Relaxed structures: MgCd4Se3Te2

In MgCd4Se3Te2, every Cd atom was replaced by Zn or Hg. Each began in the structure of MgCd4Se3Te2, and the atoms and the lattice relaxed within its symmetry.

MgCd4Se3Te2 (R3m), relaxed in r2SCAN (our DFT code):
{"group": "R3m", "cell": {"a": 4.435, "c": 54.354}, "sites": [["Cd", "3a", 0, 0, 0.397], ["Cd", "3a", 0, 0, 0.6027], ["Cd", "3a", 0, 0, 0.8028], ["Cd", "3a", 0, 0, 0.9996], ["Mg", "3a", 0, 0, 0.1976], ["Se", "3a", 0, 0, 0.0487], ["Se", "3a", 0, 0, 0.6515], ["Se", "3a", 0, 0, 0.8517], ["Te", "3a", 0, 0, 0.2491], ["Te", "3a", 0, 0, 0.4492]]}

MgCd4Se3Te2 (R3m), relaxed in B3LYP (our DFT code):
{"group": "R3m", "cell": {"a": 4.504, "c": 55.249}, "sites": [["Cd", "3a", 0, 0, 0.0004], ["Cd", "3a", 0, 0, 0.1971], ["Cd", "3a", 0, 0, 0.3977], ["Cd", "3a", 0, 0, 0.6027], ["Mg", "3a", 0, 0, 0.8022], ["Se", "3a", 0, 0, 0.1482], ["Se", "3a", 0, 0, 0.3489], ["Se", "3a", 0, 0, 0.9513], ["Te", "3a", 0, 0, 0.5505], ["Te", "3a", 0, 0, 0.7511]]}

MgCd4Se3Te2 (R3m), relaxed in HSE06 (our DFT code):
{"group": "R3m", "cell": {"a": 4.439, "c": 54.437}, "sites": [["Cd", "3a", 0, 0, 0.0003], ["Cd", "3a", 0, 0, 0.1972], ["Cd", "3a", 0, 0, 0.3974], ["Cd", "3a", 0, 0, 0.6029], ["Mg", "3a", 0, 0, 0.8023], ["Se", "3a", 0, 0, 0.1483], ["Se", "3a", 0, 0, 0.3486], ["Se", "3a", 0, 0, 0.9513], ["Te", "3a", 0, 0, 0.5507], ["Te", "3a", 0, 0, 0.7509]]}

MgCd4Se3Te2 (R3m), relaxed in AM05 (SIESTA):
{"group": "R3m", "cell": {"a": 4.436, "c": 54.256}, "sites": [["Cd", "3a", 0, 0, 0.3969], ["Cd", "3a", 0, 0, 0.6029], ["Cd", "3a", 0, 0, 0.8025], ["Cd", "3a", 0, 0, 0.9997], ["Mg", "3a", 0, 0, 0.1976], ["Se", "3a", 0, 0, 0.0487], ["Se", "3a", 0, 0, 0.6517], ["Se", "3a", 0, 0, 0.8514], ["Te", "3a", 0, 0, 0.2495], ["Te", "3a", 0, 0, 0.4491]]}

MgZn4Se3Te2 (R3m), relaxed in r2SCAN (our DFT code):
{"group": "R3m", "cell": {"a": 4.18, "c": 51.189}, "sites": [["Mg", "3a", 0, 0, 0.8021], ["Se", "3a", 0, 0, 0.152], ["Se", "3a", 0, 0, 0.347], ["Se", "3a", 0, 0, 0.9514], ["Te", "3a", 0, 0, 0.5521], ["Te", "3a", 0, 0, 0.7473], ["Zn", "3a", 0, 0, 0.1999], ["Zn", "3a", 0, 0, 0.3949], ["Zn", "3a", 0, 0, 0.6038], ["Zn", "3a", 0, 0, 0.9995]]}

MgZn4Se3Te2 (R3m), relaxed in B3LYP (our DFT code):
{"group": "R3m", "cell": {"a": 4.257, "c": 52.124}, "sites": [["Mg", "3a", 0, 0, 0.1979], ["Se", "3a", 0, 0, 0.0486], ["Se", "3a", 0, 0, 0.6525], ["Se", "3a", 0, 0, 0.8486], ["Te", "3a", 0, 0, 0.2521], ["Te", "3a", 0, 0, 0.4483], ["Zn", "3a", 0, 0, 0.0004], ["Zn", "3a", 0, 0, 0.3966], ["Zn", "3a", 0, 0, 0.6045], ["Zn", "3a", 0, 0, 0.8005]]}

MgZn4Se3Te2 (R3m), relaxed in HSE06 (our DFT code):
{"group": "R3m", "cell": {"a": 4.198, "c": 51.442}, "sites": [["Mg", "3a", 0, 0, 0.1979], ["Se", "3a", 0, 0, 0.0486], ["Se", "3a", 0, 0, 0.6528], ["Se", "3a", 0, 0, 0.8482], ["Te", "3a", 0, 0, 0.2524], ["Te", "3a", 0, 0, 0.448], ["Zn", "3a", 0, 0, 0.0005], ["Zn", "3a", 0, 0, 0.3963], ["Zn", "3a", 0, 0, 0.6049], ["Zn", "3a", 0, 0, 0.8003]]}

MgHg4Se3Te2 (R3m), relaxed in r2SCAN (our DFT code) (doubtful: two programs disagree under PBEsol):
{"group": "R3m", "cell": {"a": 4.461, "c": 54.489}, "sites": [["Hg", "3a", 0, 0, 0.3974], ["Hg", "3a", 0, 0, 0.6022], ["Hg", "3a", 0, 0, 0.803], ["Hg", "3a", 0, 0, 0.9993], ["Mg", "3a", 0, 0, 0.1972], ["Se", "3a", 0, 0, 0.0488], ["Se", "3a", 0, 0, 0.6511], ["Se", "3a", 0, 0, 0.8524], ["Te", "3a", 0, 0, 0.2489], ["Te", "3a", 0, 0, 0.4497]]}

MgHg4Se3Te2 (R3m), relaxed in HSE06 (our DFT code):
{"group": "R3m", "cell": {"a": 4.457, "c": 54.44}, "sites": [["Hg", "3a", 0, 0, 0.0006], ["Hg", "3a", 0, 0, 0.1971], ["Hg", "3a", 0, 0, 0.3979], ["Hg", "3a", 0, 0, 0.6025], ["Mg", "3a", 0, 0, 0.8026], ["Se", "3a", 0, 0, 0.1479], ["Se", "3a", 0, 0, 0.349], ["Se", "3a", 0, 0, 0.9512], ["Te", "3a", 0, 0, 0.5503], ["Te", "3a", 0, 0, 0.751]]}

MgHg4Se3Te2 (R3m), relaxed in AM05 (SIESTA):
{"group": "R3m", "cell": {"a": 4.478, "c": 54.228}, "sites": [["Hg", "3a", 0, 0, 0.3973], ["Hg", "3a", 0, 0, 0.602], ["Hg", "3a", 0, 0, 0.8028], ["Hg", "3a", 0, 0, 0.9993], ["Mg", "3a", 0, 0, 0.197], ["Se", "3a", 0, 0, 0.049], ["Se", "3a", 0, 0, 0.6512], ["Se", "3a", 0, 0, 0.8523], ["Te", "3a", 0, 0, 0.2492], ["Te", "3a", 0, 0, 0.4498]]}

MgHg4Se3Te2 (R3m), held on the lattice of MgCd4Se3Te2, relaxed in r2SCAN (our DFT code):
{"group": "R3m", "cell": {"a": 4.435, "c": 54.359}, "sites": [["Hg", "3a", 0, 0, 0.3974], ["Hg", "3a", 0, 0, 0.6023], ["Hg", "3a", 0, 0, 0.8031], ["Hg", "3a", 0, 0, 0.9993], ["Mg", "3a", 0, 0, 0.1972], ["Se", "3a", 0, 0, 0.0487], ["Se", "3a", 0, 0, 0.6511], ["Se", "3a", 0, 0, 0.8525], ["Te", "3a", 0, 0, 0.2488], ["Te", "3a", 0, 0, 0.4496]]}

MgHg4Se3Te2 (R3m), held on the lattice of MgCd4Se3Te2, relaxed in PBEsol (our DFT code):
{"group": "R3m", "cell": {"a": 4.403, "c": 53.828}, "sites": [["Hg", "3a", 0, 0, 0.3973], ["Hg", "3a", 0, 0, 0.6024], ["Hg", "3a", 0, 0, 0.8031], ["Hg", "3a", 0, 0, 0.9993], ["Mg", "3a", 0, 0, 0.197], ["Se", "3a", 0, 0, 0.0488], ["Se", "3a", 0, 0, 0.6512], ["Se", "3a", 0, 0, 0.8524], ["Te", "3a", 0, 0, 0.2489], ["Te", "3a", 0, 0, 0.4496]]}

MgHg4Se3Te2 (R3m), held on the lattice of MgCd4Se3Te2, relaxed in HSE06 (our DFT code):
{"group": "R3m", "cell": {"a": 4.439, "c": 54.438}, "sites": [["Hg", "3a", 0, 0, 0.0006], ["Hg", "3a", 0, 0, 0.197], ["Hg", "3a", 0, 0, 0.3979], ["Hg", "3a", 0, 0, 0.6024], ["Mg", "3a", 0, 0, 0.8026], ["Se", "3a", 0, 0, 0.1479], ["Se", "3a", 0, 0, 0.349], ["Se", "3a", 0, 0, 0.9512], ["Te", "3a", 0, 0, 0.5503], ["Te", "3a", 0, 0, 0.7511]]}
